Computed properties of WPtSi (F-43m)

WPtSi was built from WRuSi (F-43m; itself made from CoSi2 by substitution) by replacing Ru by Pt.

Method
The geometry is from PBEsol (our DFT code, 420 eV cutoff) under symmetry constraints. Values from the machine-learned potential PET-OMat-S and RPBE (VASP) follow a separate relaxation.

Computing times, on virtual CPUs of a shared Intel Xeon (Granite Rapids) server
Method | k-points | One run
PBEsol (our DFT code) | 12×12×12 | 16 s on 1 CPU
RPBE (VASP) | 12×12×12 | not given
r2SCAN (our DFT code) | 12×12×12 | 14 s on 1 CPU
PET-OMat-S | n/a | under 1 s on 1 CPU
One run is the wall time to compute the 3-atom cell from scratch, at fixed geometry with those k-points, plus any analysis of its bands, orbitals and charges, which differs between methods.

A machine-learned potential finds that this structure, once disturbed, distorts and gains at least 383 meV per atom. The density of states is a broadened average over interpolated bands, and can be 20% or more from the value at the Fermi level itself. The Fermi velocity is from interpolated bands, which at times puts it 10 to 20% too low.

Structure
data_WPtSi
_symmetry_space_group_name_H-M 'F-43m'
_symmetry_Int_Tables_number 216
_cell_length_a 5.878
_cell_length_b 5.878
_cell_length_c 5.878
_cell_angle_alpha 90
_cell_angle_beta 90
_cell_angle_gamma 90
loop_
_atom_site_label
_atom_site_fract_x
_atom_site_fract_y
_atom_site_fract_z
Si1 0.25 0.25 0.25
Pt1 0 0 0
W1 0.25 0.25 0.75

Properties
Property | PBEsol | PET-OMat-S | RPBE
Formation energy (eV/atom) | 0.273 | 0.275 | n/a
Volume per atom (Å³) | 16.93 | 17.46 | 17.64
Density of states at E_F (states/eV per atom) | 1.16 | n/a | 1.25
Highest phonon at Γ (cm⁻¹) | 255 | 204 | n/a
Mean Fermi velocity (10⁵ m/s) | 2.9 | n/a | 2.7

It has no band gap in PBEsol, and the states at the Fermi level are mainly W d.

Stability
At 0 K, PBEsol finds almost no stiffness against one strain. In PBEsol it is unstable against its elements.